Relaxed structures: RhCo2

Films of RhCo2 were cut with (001), (100) or (101) faces. Each has the bulk's composition, and bare surfaces. Indices refer to the conventional cell of the ordered crystal (P4/nmm). On the cubic axes of the simpler crystal in which Co and Rh aren't told apart, (001) is of the type {100}, (100) is of the type {110} and (101) is of the type {331}. The in-plane lattice was held at the bulk's, and all atoms relaxed.

The (001) surface of RhCo2 (P4/nmm), 10.4 Å film, spin-polarized, relaxed in PBEsol:
6
Lattice="2.5859 0 0 0 2.5859 0 0 0 21.4225" pbc="T T F"
Rh 0 1.293 6.522
Co 1.293 0 8.278
Co 0 1.293 9.923
Co 1.293 0 11.499
Co 0 1.293 13.144
Rh 1.293 0 14.9

The (100) surface of RhCo2 (P4/nmm), 10.3 Å film, spin-polarized, relaxed in PBEsol:
24
Lattice="2.5859 0 0 0 10.3716 0 0 0 22.0534" pbc="T T F"
Rh 0 6.305 6.528
Co 0 2.355 6.711
Co 0 9.516 6.718
Rh 1.293 4.262 7.616
Co 1.293 0.764 7.836
Co 1.293 7.969 7.897
Co 0 2.455 9.07
Rh 0 6.123 9.082
Co 0 9.58 9.176
Co 1.293 0.855 10.39
Rh 1.293 4.214 10.368
Co 1.293 7.929 10.375
Co 0 2.443 11.679
Rh 0 6.158 11.685
Co 0 9.516 11.664
Co 1.293 0.791 12.878
Rh 1.293 4.249 12.972
Co 1.293 7.917 12.983
Co 0 2.402 14.156
Co 0 9.608 14.217
Rh 0 6.109 14.437
Co 1.293 0.856 15.335
Co 1.293 8.017 15.342
Rh 1.293 4.067 15.525

The (101) surface of RhCo2 (P4/nmm), 10.0 Å film, spin-polarized, relaxed in PBEsol:
24
Lattice="10.6891 0 0 0 2.5859 0 0 0 22.2535" pbc="T T F"
Rh 3.615 0 6.503
Co 9.258 1.293 6.8
Co 1.647 1.293 7.428
Co 7.387 0 7.512
Rh 5.325 1.293 8.057
Co 10.522 0 8.283
Rh 3.129 0 9
Co 8.633 1.293 9.111
Co 6.723 0 9.856
Co 1.097 1.293 9.882
Rh 4.704 1.293 10.698
Co 9.942 0 10.754
Co 7.987 1.293 11.5
Rh 2.536 0 11.555
Co 6.143 0 12.372
Co 0.517 1.293 12.397
Co 9.297 0 13.142
Rh 4.111 1.293 13.253
Co 7.408 1.293 13.97
Rh 1.915 0 14.196
Co 10.542 1.293 14.741
Co 5.593 0 14.826
Co 8.672 0 15.454
Rh 3.625 1.293 15.75
